Trigonal Pd4TeSe7 from first principles

This crystal was built from PdS2 (Pbca) by replacing S by Te, then replacing 87.5% of the Te by Se in an ordered pattern.

r2SCAN: meta-GGA DFT (our DFT code), gave the structure
PBEsol: plane-wave DFT (VASP), relaxed for itself
PET-OMAD-S: machine-learned potential, relaxed for itself

Computing times, on virtual CPUs of a shared Intel Xeon (Granite Rapids) server
Method | k-points | One run
r2SCAN (our DFT code) | 5×5×5 | 4.7 min on 1 CPU
r2SCAN (GPAW) | 5×5×5 | not given
PBEsol (VASP) | 5×5×5 | not given
PET-OMAD-S | n/a | under 1 s on 1 CPU
One run is the wall time to compute the 12-atom cell from scratch, at fixed geometry with those k-points, plus any analysis of its bands, orbitals and charges, which differs between methods.

The density of states is a broadened average over interpolated bands, and can be 20% or more from the value at the Fermi level itself.

The crystal is trigonal (R3). Its primitive cell in extended XYZ format, in Å:
12
Lattice="6.3007 0.0003 -0.0003 0.0003 6.3007 0.0003 -0.0003 0.0003 6.3007" pbc="T T T"
Se 3.847 0.672 0.695
Se 0.695 2.454 5.629
Se 2.413 3.888 2.413
Se 5.629 5.606 3.847
Se 0.687 0.696 2.448
Se 5.605 3.853 0.687
Se 2.448 5.614 5.605
Te 3.896 2.405 3.896
Pd 3.13 6.272 3.128
Pd 0.029 3.173 3.13
Pd 3.128 3.171 0.029
Pd 6.298 0.003 6.298

At 0 K, PET-OMAD-S finds no imaginary vibration at the zone centre. Its r2SCAN energy of mixing from PdTe2 and PdSe2 in the Pa-3 structure is +6 meV/atom.

Formation energy (eV/atom): r2SCAN gives −0.282, PBEsol gives −0.297, PET-OMAD-S gives −0.294
Volume per atom (Å³): r2SCAN gives 20.84, PBEsol gives 19.97, PET-OMAD-S gives 19.94
Bulk modulus (GPa): PET-OMAD-S gives 89
Density of states within 0.4 eV of E_F (states/eV per atom): r2SCAN gives 0.54, PBEsol gives 0.56

It has no band gap in r2SCAN, and the states at the Fermi level are mainly Se p and Pd d.